Monoclinic C22Br14 from first principles

This crystal was modelled from C22F14 (C2/m) by replacing F by Br.

Method
Our DFT code relaxed the cell in r2SCAN+D3(BJ), with our DFT code's soft PAW datasets, plane waves to 500 eV, Gaussian smearing of 0.02 eV. A copy was also relaxed with the hybrid HSE06+D3 (VASP).

Computing times, on virtual CPUs of a shared AMD EPYC server
Method | k-points | One run
r2SCAN+D3(BJ) (our DFT code) | 3×3×2 | 56 s on 2 CPUs
r2SCAN+D3(BJ) (VASP) | 3×3×2 | not given
SCAN+rVV10 (VASP) | 3×3×2 | not given
r2SCAN+rVV10 (our DFT code) | 3×3×2 | 26 s on 2 CPUs
HSE06+D3 (VASP) | 3×3×2 | not given
ωB97X (VASP) | 2×2×1 | not given
One run is the wall time to compute the 36-atom cell from scratch, at fixed geometry with those k-points, plus any analysis of its bands, orbitals and charges, which differs between methods. Semilocal runs correct the energies, forces and stresses of HSE06+D3 (VASP) for a coarse k-mesh, and a single run's time leaves them out.

An atom moved by 0.8 Å as the cell relaxed, so its bonds may not be those that it was built with. The cell's proportions changed by 108% as it relaxed. A machine-learned potential finds that this structure, once disturbed, distorts and gains at least 12 meV per atom. The formation energy's elemental references include the Br2 molecule and diamond-cubic C. HSE06+D3 (VASP): In tests on layered crystals, this functional mostly had a layer's own lattice within 1%, but put the layers 2 to 3% too far apart. The HSE06+D3 k-mesh is coarse, which can put its gap about 0.05 eV off.

Properties
Method | Band gap (eV) | Formation energy (eV/atom) | Volume per atom (Å³) | Harmonic-mean electron mass (m_e)
r2SCAN+D3(BJ) | 1.99 | 0.174 | 20.09 | 1.203
HSE06+D3 | 2.69 | n/a | 21.54 | n/a

In r2SCAN+D3(BJ) the gap is indirect; the valence edge is mainly C p and Br p; the conduction edge is mainly C p. ωB97X typically makes a semiconductor's gap 4.2 eV too wide. The hybrid ωB97X in the program VASP disagrees on the band gap, giving 6.70 eV.

Stability
At 0 K, rVV10 in our DFT code finds it unstable, with imaginary vibration at the zone centre (down to 30i cm⁻¹). In r2SCAN+D3(BJ) it is unstable against its elements.

Structure
data_C22Br14
_symmetry_space_group_name_H-M 'C2/m'
_symmetry_Int_Tables_number 12
_cell_length_a 14.138
_cell_length_b 9.312
_cell_length_c 11.207
_cell_angle_alpha 90
_cell_angle_beta 101.34
_cell_angle_gamma 90
loop_
_atom_site_label
_atom_site_fract_x
_atom_site_fract_y
_atom_site_fract_z
C1 0.0477 0.1298 0.0305
C2 0.098 0 0.0639
C3 0.1938 0 0.129
C4 0.2759 0 0.1874
C5 0.372 0 0.252
C6 0.422 0.1298 0.2855
C7 0.0186 0.3696 0.3442
C8 0.5673 0 0.3723
Br1 0.1143 0.3035 0.0673
Br2 0.3544 0.3026 0.2516
Br3 0.0838 0.1951 0.3828
Br4 0.3015 0 0.5538